LaTaAs (P4/nmm)

LaTaAs was built from LaZrAs (P4/nmm) by replacing Zr by Ta.

How was it computed?
The geometry is from r2SCAN (our DFT code, 500 eV cutoff) under symmetry constraints. Values from the hybrid HSE06 (our DFT code) follow a separate relaxation.

Computing times, on virtual CPUs of a shared AMD EPYC server
Method | k-points | One run
r2SCAN (our DFT code) | 9×9×5 | 50 s on 1 CPU
SCAN (VASP) | 9×9×5 | not given
MS-PBEl (VASP) | 9×9×5 | not given
HSE06 (our DFT code) | 7×7×4 | 42 s on 4 CPUs
HSEsol (our DFT code) | 7×7×4 | 44 s on 4 CPUs
One run is the wall time to compute the 6-atom cell from scratch, at fixed geometry with those k-points, plus any analysis of its bands, orbitals and charges, which differs between methods.

The plasma energy is the unscreened one, from the bands' slopes on the Fermi surface, which was sampled on a fine grid of its own, and not on the k-mesh. It is not the plasmon's energy, which is shifted by transitions between bands. Among metals that have been measured, Drude fits to optical data mostly come within 10% of such values for simple and noble metals. They are up to about 40% lower for transition metals and their compounds, and lower still for strongly correlated ones. The mean over directions is a root mean square, and can be far from the value in any one direction: here the values in the basal plane and along c differ by a factor of up to 1.6. Spin-orbit coupling can matter with Ta: in tests on metals with 5d elements, it lowered the plasma energy by 5% typically and 17% at most. The product ρλ of resistivity and mean free path follows from the Fermi surface alone, which was sampled on a fine grid of its own, and not on the k-mesh. It assumes one mean free path λ for all electrons, and gives neither ρ nor λ by itself. The smaller it is, the less resistivity a thin film's or wire's surfaces add. As a guide to real films it is rough: among metals that have been measured, fits to resistivity against thickness match it for some, and are larger for most, at times tenfold. The mean over directions is a harmonic one, and can be far from the value in any one direction: here the values in the basal plane and along c differ by a factor of up to 2.7. Spin-orbit coupling can matter with Ta: in tests on W and Pt, it raised ρλ by 10 to 25%. HSE06 tends to make a metal's bands too wide and its moments too large, so a GGA is often nearer to measurement.

Where are the atoms?
The crystal is tetragonal (P4/nmm). Its primitive cell in extended XYZ format, in Å:
6
Lattice="4.0587 0 0 0 4.0587 0 0 0 8.3473" pbc="T T T"
As 2.029 0 6.511
As 0 2.029 1.836
Ta 0 0 0
Ta 2.029 2.029 0
La 2.029 0 2.973
La 0 2.029 5.375

What is known of its stability?
At 0 K, PBEsol in our DFT code finds an imaginary vibration in a supercell of 432 atoms, which may only come from too few k-points.

What does the calculation predict?
Method | Formation energy (eV/atom) | Volume per atom (Å³) | Drude plasma energy (mean over directions), in eV | Resistivity times mean free path, ρλ (mean over directions), in 10⁻¹⁶ Ω m²
r2SCAN | −0.838 | 22.92 | 3.91 | 13.9
HSE06 | −0.886 | 22.77 | n/a | n/a

It has no band gap in r2SCAN, and the states at the Fermi level are mainly La d and Ta d. It has none in HSE06 or HSEsol either. WC in the program GPAW has no result, as it didn't converge within the allowed steps.